Relaxed structures: Mg4Pt2GaGe

Films of Mg4Pt2GaGe with (11-20) faces were cut to different thicknesses. Each has the bulk's composition, and bare surfaces. Indices refer to the conventional cell of the ordered crystal (P-6m2). The in-plane lattice was held at the bulk's, and all atoms relaxed.

Mg4Pt2GaGe (P-6m2), relaxed in r2SCAN+rVV10:
{"group": "P-6m2", "cell": {"a": 4.358, "c": 8.508}, "sites": [["Ga", "1e", "2/3", "1/3", 0], ["Ge", "1f", "2/3", "1/3", 0.5], ["Mg", "2g", 0, 0, 0.3299], ["Mg", "2h", "1/3", "2/3", 0.1641], ["Pt", "1a", 0, 0, 0], ["Pt", "1d", "1/3", "2/3", 0.5]]}

The (11-20) surface of Mg4Pt2GaGe (P-6m2), 4.4 Å film, relaxed in r2SCAN:
16
Lattice="8.5418 0 0 0 7.5668 0 0 0 15.1821" pbc="T T F"
Ga 0 5.85 6.307
Ge 4.271 6.741 6.315
Mg 1.558 1.193 6.432
Mg 6.984 1.193 6.432
Mg 2.724 3.864 6.404
Mg 5.818 3.864 6.404
Pt 4.271 1.54 6.872
Pt 0 3.501 6.895
Pt 4.271 5.323 8.31
Pt 0 7.284 8.287
Mg 2.724 0.08 8.778
Mg 5.818 0.08 8.778
Mg 1.558 4.976 8.75
Mg 6.984 4.976 8.75
Ga 0 2.067 8.875
Ge 4.271 2.957 8.867

The (11-20) surface of Mg4Pt2GaGe (P-6m2), 4.4 Å film, relaxed in PBEsol:
16
Lattice="8.507 0 0 0 7.5581 0 0 0 15.1821" pbc="T T F"
Ga 0 5.851 6.294
Ge 4.254 6.719 6.313
Mg 1.555 1.182 6.43
Mg 6.952 1.182 6.43
Mg 2.713 3.873 6.386
Mg 5.794 3.873 6.386
Pt 4.254 1.541 6.86
Pt 0 3.494 6.892
Pt 4.254 5.32 8.322
Pt 0 7.273 8.29
Mg 2.713 0.094 8.796
Mg 5.794 0.094 8.796
Mg 1.555 4.961 8.753
Mg 6.952 4.961 8.753
Ga 0 2.072 8.888
Ge 4.254 2.94 8.869

The (11-20) surface of Mg4Pt2GaGe (P-6m2), 6.5 Å film, relaxed in r2SCAN:
24
Lattice="8.5418 0 0 0 7.5668 0 0 0 17.3643" pbc="T T F"
Mg 2.772 3.896 6.299
Mg 5.77 3.896 6.299
Mg 1.515 1.22 6.38
Mg 7.027 1.22 6.38
Ge 4.271 6.465 6.414
Ga 0 6.139 6.498
Pt 4.271 1.376 6.71
Pt 0 3.654 6.677
Ga 0 2.289 8.682
Ge 4.271 2.747 8.682
Mg 1.464 4.93 8.682
Mg 7.078 4.93 8.682
Pt 4.271 5.211 8.682
Pt 0 7.401 8.682
Mg 2.809 7.563 8.682
Mg 5.733 7.563 8.682
Pt 4.271 1.376 10.654
Pt 0 3.654 10.688
Ga 0 6.139 10.866
Ge 4.271 6.465 10.95
Mg 1.515 1.22 10.984
Mg 7.027 1.22 10.984
Mg 2.772 3.896 11.065
Mg 5.77 3.896 11.065

The (11-20) surface of Mg4Pt2GaGe (P-6m2), 6.5 Å film, relaxed in PBEsol:
24
Lattice="8.507 0 0 0 7.5581 0 0 0 17.3643" pbc="T T F"
Mg 2.757 3.894 6.291
Mg 5.75 3.894 6.291
Mg 1.513 1.209 6.37
Mg 6.994 1.209 6.37
Ge 4.254 6.469 6.407
Ga 0 6.124 6.489
Pt 4.254 1.385 6.705
Pt 0 3.639 6.673
Mg 2.79 0.012 8.682
Mg 5.717 0.012 8.682
Ga 0 2.275 8.682
Ge 4.254 2.756 8.682
Mg 1.467 4.918 8.682
Mg 7.04 4.918 8.682
Pt 4.254 5.222 8.682
Pt 0 7.379 8.682
Pt 4.254 1.385 10.659
Pt 0 3.639 10.691
Ga 0 6.124 10.875
Mg 1.513 1.209 10.995
Mg 6.994 1.209 10.995
Ge 4.254 6.469 10.957
Mg 2.757 3.894 11.073
Mg 5.75 3.894 11.073

The (11-20) surface of Mg4Pt2GaGe (P-6m2), 8.7 Å film, relaxed in r2SCAN:
32
Lattice="8.5418 0 0 0 7.5668 0 0 0 19.5464" pbc="T T F"
Mg 2.756 3.91 6.305
Mg 5.786 3.91 6.305
Mg 1.503 1.267 6.422
Mg 7.039 1.267 6.422
Ga 0 6.092 6.431
Ge 4.271 6.427 6.426
Pt 4.271 1.325 6.696
Pt 0 3.66 6.691
Pt 0 7.486 8.583
Mg 2.813 7.551 8.639
Mg 5.728 7.551 8.639
Ge 4.271 2.665 8.682
Mg 1.443 4.97 8.678
Mg 7.098 4.97 8.678
Pt 4.271 5.146 8.742
Ga 0 2.427 8.784
Pt 4.271 1.362 10.804
Ga 0 6.21 10.763
Mg 1.443 1.186 10.868
Mg 7.098 1.186 10.868
Mg 2.813 3.767 10.907
Mg 5.728 3.767 10.907
Ge 4.271 6.448 10.864
Pt 0 3.703 10.963
Pt 4.271 5.109 12.851
Pt 0 7.444 12.855
Ga 0 2.309 13.116
Ge 4.271 2.643 13.12
Mg 1.503 5.051 13.125
Mg 7.039 5.051 13.125
Mg 2.756 0.126 13.241
Mg 5.786 0.126 13.241

The (11-20) surface of Mg4Pt2GaGe (P-6m2), 8.7 Å film, relaxed in PBEsol:
32
Lattice="8.507 0 0 0 7.5581 0 0 0 19.5464" pbc="T T F"
Mg 2.742 3.898 6.3
Mg 5.766 3.898 6.3
Mg 1.499 1.256 6.419
Mg 7.008 1.256 6.419
Ga 0 6.086 6.425
Ge 4.254 6.425 6.429
Pt 4.254 1.335 6.69
Pt 0 3.648 6.689
Pt 0 7.472 8.586
Mg 2.795 7.553 8.643
Mg 5.712 7.553 8.643
Ge 4.254 2.668 8.684
Mg 1.446 4.964 8.669
Mg 7.061 4.964 8.669
Pt 4.254 5.149 8.737
Ga 0 2.418 8.785
Pt 4.254 1.37 10.81
Ga 0 6.197 10.761
Mg 1.446 1.185 10.877
Mg 7.061 1.185 10.877
Mg 2.795 3.774 10.903
Mg 5.712 3.774 10.903
Ge 4.254 6.447 10.863
Pt 0 3.693 10.961
Pt 4.254 5.114 12.856
Pt 0 7.427 12.857
Ga 0 2.307 13.121
Ge 4.254 2.646 13.118
Mg 1.499 5.035 13.128
Mg 7.008 5.035 13.128
Mg 2.742 0.119 13.247
Mg 5.766 0.119 13.247

The (11-20) surface of Mg4Pt2GaGe (P-6m2), 10.9 Å film, relaxed in r2SCAN:
40
Lattice="8.5418 0 0 0 7.5668 0 0 0 21.7285" pbc="T T F"
Mg 2.772 3.904 6.33
Mg 5.77 3.904 6.33
Mg 1.512 1.255 6.431
Mg 7.03 1.255 6.431
Ge 4.271 6.408 6.416
Ga 0 6.145 6.463
Pt 4.271 1.3 6.705
Pt 0 3.696 6.661
Pt 0 7.506 8.647
Ga 0 2.434 8.726
Ge 4.271 2.625 8.702
Mg 1.434 5.002 8.679
Mg 7.108 5.002 8.679
Pt 4.271 5.109 8.714
Mg 2.827 7.541 8.664
Mg 5.715 7.541 8.664
Mg 1.433 1.217 10.864
Mg 7.109 1.217 10.864
Pt 4.271 1.314 10.864
Pt 0 3.745 10.864
Mg 2.818 3.803 10.864
Mg 5.724 3.803 10.864
Ga 0 6.29 10.864
Ge 4.271 6.351 10.864
Ga 0 2.434 13.003
Ge 4.271 2.625 13.026
Mg 1.434 5.002 13.05
Mg 7.108 5.002 13.05
Pt 4.271 5.109 13.014
Pt 0 7.506 13.081
Mg 2.827 7.541 13.065
Mg 5.715 7.541 13.065
Pt 4.271 1.3 15.023
Pt 0 3.696 15.068
Mg 1.512 1.255 15.297
Mg 7.03 1.255 15.297
Ga 0 6.145 15.266
Ge 4.271 6.408 15.312
Mg 2.772 3.904 15.399
Mg 5.77 3.904 15.399

The (11-20) surface of Mg4Pt2GaGe (P-6m2), 10.9 Å film, relaxed in PBEsol:
40
Lattice="8.507 0 0 0 7.5581 0 0 0 21.7285" pbc="T T F"
Mg 2.757 3.893 6.322
Mg 5.75 3.893 6.322
Mg 1.506 1.246 6.421
Mg 7.001 1.246 6.421
Ge 4.254 6.41 6.413
Ga 0 6.138 6.453
Pt 4.254 1.314 6.69
Pt 0 3.684 6.653
Pt 0 7.492 8.649
Ga 0 2.425 8.724
Ge 4.254 2.624 8.704
Mg 1.436 4.996 8.674
Mg 7.071 4.996 8.674
Pt 4.254 5.113 8.704
Mg 2.809 7.543 8.661
Mg 5.698 7.543 8.661
Mg 1.433 1.214 10.864
Mg 7.074 1.214 10.864
Pt 4.254 1.31 10.864
Pt 0 3.736 10.864
Mg 2.8 3.799 10.864
Mg 5.707 3.799 10.864
Ga 0 6.274 10.864
Ge 4.254 6.343 10.864
Ga 0 2.425 13.004
Ge 4.254 2.624 13.025
Pt 4.254 5.113 13.024
Mg 1.436 4.996 13.055
Mg 7.071 4.996 13.055
Pt 0 7.492 13.079
Mg 2.809 7.543 13.067
Mg 5.698 7.543 13.067
Pt 4.254 1.314 15.039
Pt 0 3.684 15.075
Mg 1.506 1.246 15.307
Mg 7.001 1.246 15.307
Ga 0 6.138 15.276
Ge 4.254 6.41 15.316
Mg 2.757 3.893 15.406
Mg 5.75 3.893 15.406

The (11-20) surface of Mg4Pt2GaGe (P-6m2), 10.9 Å film, relaxed in r2SCAN+rVV10:
40
Lattice="8.5083 0 0 0 7.5483 0 0 0 21.7285" pbc="T T F"
Mg 2.758 3.894 6.326
Mg 5.75 3.894 6.326
Mg 1.506 1.243 6.425
Mg 7.003 1.243 6.425
Ge 4.254 6.392 6.427
Ga 0 6.131 6.467
Pt 4.254 1.301 6.711
Pt 0 3.684 6.665
Ga 0 2.425 8.728
Ge 4.254 2.623 8.706
Mg 1.431 4.989 8.68
Mg 7.078 4.989 8.68
Pt 4.254 5.1 8.721
Pt 0 7.485 8.653
Mg 2.812 7.528 8.668
Mg 5.696 7.528 8.668
Mg 1.427 1.215 10.864
Mg 7.081 1.215 10.864
Pt 4.254 1.313 10.864
Pt 0 3.735 10.864
Mg 2.804 3.796 10.864
Mg 5.704 3.796 10.864
Ga 0 6.271 10.864
Ge 4.254 6.339 10.864
Ga 0 2.425 13.001
Ge 4.254 2.623 13.022
Mg 1.431 4.989 13.049
Mg 7.078 4.989 13.049
Pt 4.254 5.1 13.008
Pt 0 7.485 13.075
Mg 2.812 7.528 13.06
Mg 5.696 7.528 13.06
Pt 4.254 1.301 15.017
Pt 0 3.684 15.064
Mg 1.506 1.243 15.304
Mg 7.003 1.243 15.304
Ga 0 6.131 15.262
Ge 4.254 6.392 15.302
Mg 2.758 3.894 15.402
Mg 5.75 3.894 15.402
